MnAl2TiO6 (R3)

This crystal was built from MnNi2TiO6 (R3; itself made from NiTiO3 by substitution) by replacing Ni by Al.

How was it computed?
The geometry is from PBEsol (VASP, 520 eV cutoff) under symmetry constraints. Values from the machine-learned potential PET-OMat-S follow a separate relaxation.

Computing times, on virtual CPUs of a shared server
Method | k-points | One run
PBEsol (VASP) | 8×8×8 | 3.1 min on 8 CPUs
PET-OMat-S | n/a | under 1 s on 1 CPU
One run is the wall time to compute the 10-atom cell from scratch, at fixed geometry with those k-points, plus any analysis of its bands, orbitals and charges, which differs between methods.

The formation energy's elemental references include antiferromagnetic fcc Mn. The spins were started parallel, and another order may lie lower.

Where are the atoms?
The crystal is trigonal, R3 (No. 146, hexagonal axes), with a = 4.950 Å, c = 13.506 Å. Its sites are O 9b (0.3210, 0.0032, 0.2572), 9b (0.6246, 0.0198, 0.0812); Ti 3a (0, 0, 0.8560); Mn 3a (0, 0, 0.1283); Al 3a (0, 0, 0.6536), 3a (0, 0, 0.3471). Ti has 6 O at 1.91 to 2.06 Å; Mn has 6 O at 2.01 to 2.35 Å; Al has 6 O at 1.86 to 1.99 Å.

What is known of its stability?
At 0 K, PET-OMat-S finds no imaginary vibration in a supercell of 80 atoms.

What does the calculation predict?
Band gap (eV): PBEsol gives 0.83
Formation energy (eV/atom): PBEsol gives −2.752
Spin moment per atom (μB): PBEsol gives 0.50
Volume per atom (Å³): PBEsol gives 9.55, PET-OMat-S gives 9.92
Bulk modulus (GPa): PET-OMat-S gives 184
Harmonic-mean hole mass (m_e): PBEsol gives 3.41

In PBEsol the valence edge is mainly Mn d and O p; the conduction edge is mainly Ti d.